Relaxed structures: Au3Ag6In2

The outermost plane of Ag on both faces of a (001) film of Au3Ag6In2 was replaced by Co, Cu or Bi. The film has 11 atoms in its cell. They relaxed, at the in-plane lattice that an earlier step gave it.

A (001) film of Au3Ag6In2, about 10 Å thick (on the ordered crystal's own axes), relaxed in PBEsol:
11
Lattice="4.1875 0 0 -2.0938 4.5254 0 0 0 22.2178" pbc="T T F"
Ag 2.094 2.751 6.679
Au 0 1.059 7.451
In 0 3.852 8.181
Ag 2.094 2.01 9.379
Ag 0 0.228 10.198
Au 0 2.973 11.109
Ag 2.094 1.192 12.02
Ag 2.094 3.936 12.839
In 0 2.094 14.037
Au 2.094 0.362 14.766
Ag 2.094 3.195 15.539

A (001) film of Au3Ag6In2, about 10 Å thick (on the ordered crystal's own axes), relaxed in r2SCAN:
11
Lattice="4.1875 0 0 -2.0938 4.5254 0 0 0 22.2178" pbc="T T F"
Ag 2.094 2.692 6.556
Au 0 1.002 7.358
In 0 3.804 8.094
Ag 2.094 1.986 9.339
Ag 0 0.212 10.177
Au 0 2.973 11.109
Ag 2.094 1.209 12.041
Ag 2.094 3.96 12.879
In 0 2.142 14.123
Au 2.094 0.419 14.86
Ag 2.094 3.254 15.662

A (001) film of Au3Ag6In2, about 10 Å thick (on the ordered crystal's own axes), with Co for the outermost Ag, spin-polarized, relaxed in PBEsol:
11
Lattice="4.1875 0 0 -2.0938 4.5254 0 0 0 21.8611" pbc="T T F"
In 2.094 0.324 7.035
Co 2.094 3.431 7.312
Au 0 1.993 7.469
Ag 2.094 1.99 9.447
Ag 0 0.21 9.772
Au 0 2.973 10.931
Ag 2.094 1.211 12.089
Ag 2.094 3.956 12.414
Au 0 3.953 14.392
Co 2.094 2.515 14.549
In 0 1.097 14.826

A (001) film of Au3Ag6In2, about 10 Å thick (on the ordered crystal's own axes), with Co for the outermost Ag, spin-polarized, relaxed in r2SCAN (doubtful):
11
Lattice="4.1875 0 0 -2.0938 4.5254 0 0 0 21.8611" pbc="T T F"
In 2.094 0.32 6.829
Co 2.094 3.405 7.098
Au 0 1.956 7.35
Ag 2.094 2.006 9.35
Ag 0 0.221 9.81
Au 0 2.973 10.931
Ag 2.094 1.199 12.052
Ag 2.094 3.94 12.511
Au 0 3.99 14.511
Co 2.094 2.541 14.763
In 0 1.101 15.032

A (001) film of Au3Ag6In2, about 10 Å thick (on the ordered crystal's own axes), with Cu for the outermost Ag, relaxed in PBEsol:
11
Lattice="4.1875 0 0 -2.0938 4.5254 0 0 0 21.8611" pbc="T T F"
Cu 2.094 2.815 6.814
Au 0 1.267 7.265
In 0 4.037 7.799
Ag 2.094 2.024 9.26
Ag 0 0.23 9.97
Au 0 2.973 10.931
Ag 2.094 1.191 11.891
Ag 2.094 3.922 12.602
In 0 1.909 14.063
Au 2.094 0.153 14.596
Cu 2.094 3.131 15.047

A (001) film of Au3Ag6In2, about 10 Å thick (on the ordered crystal's own axes), with Bi for the outermost Ag, relaxed in PBEsol:
11
Lattice="4.1875 0 0 -2.0938 4.5254 0 0 0 21.8611" pbc="T T F"
Bi 2.094 2.795 6.095
Au 0 1.047 7.201
In 0 3.842 8.189
Ag 2.094 2.019 9.118
Ag 0 0.225 10.058
Au 0 2.973 10.931
Ag 2.094 1.196 11.803
Ag 2.094 3.927 12.743
In 0 2.104 13.672
Au 2.094 0.374 14.66
Bi 2.094 3.151 15.766

A (001) film of Au3Ag6In2, about 10 Å thick (on the ordered crystal's own axes), with Bi for the outermost Ag, relaxed in r2SCAN:
11
Lattice="4.1875 0 0 -2.0938 4.5254 0 0 0 21.8611" pbc="T T F"
Bi 2.094 2.762 5.993
Au 0 0.995 7.101
In 0 3.781 8.124
Ag 2.094 1.969 9.089
Ag 0 0.201 10.033
Au 0 2.973 10.931
Ag 2.094 1.22 11.828
Ag 2.094 3.977 12.772
In 0 2.165 13.737
Au 2.094 0.426 14.76
Bi 2.094 3.184 15.868
